Computed properties of BeZnS2 (R-3m)

This crystal was derived from CdZnSe2 (R-3m; itself made from CdSe by substitution) by replacing Se by S, then replacing Cd by Be.

Method
Structure relaxed by PBE in the program VASP. Relaxed separately: the machine-learned potential SevenNet-0.

Computing times, on virtual CPUs of a shared server
Method | k-points | Work | Runs | Total CPU time
PBE (VASP) | 10×10×10 | 5 cells of 4 atoms, relaxed | 31 | 36 min
SevenNet-0 | n/a | 5 cells of 4 atoms, relaxed, some with phonons and elastic constants | 50 | under 20 s
This crystal was computed as one of a series. A total includes any relaxation, mostly from another method's geometry, and further runs for band edges, spin states, other properties or references, whose cells and meshes can differ.

A machine-learned potential finds that this structure, once disturbed, distorts and gains at least 190 meV per atom. The formation energy's elemental references include the S8 molecule.

Structure
The crystal is trigonal (R-3m). Its primitive cell in extended XYZ format, in Å:
4
Lattice="1.7148 2.9701 0 -1.7148 2.9701 0 0 -1.9801 5.6769" pbc="T T T"
Zn 0 1.98 2.838
S 0 0 4.401
S 0 3.96 1.276
Be 0 0 0

Be has 6 S at 2.36 Å; Zn has 6 S at 2.52 Å.

Properties
Property | Method and value
Band gap (eV) | PBE gives 0.26
Formation energy (eV/atom) | PBE gives −0.463, SevenNet-0 gives −0.513
Volume per atom (Å³) | PBE gives 14.46, SevenNet-0 gives 14.41
Bulk modulus (GPa) | SevenNet-0 gives 82

Stability
At 0 K, SevenNet-0 finds it unstable, with imaginary vibration at the zone centre (down to 77i cm⁻¹).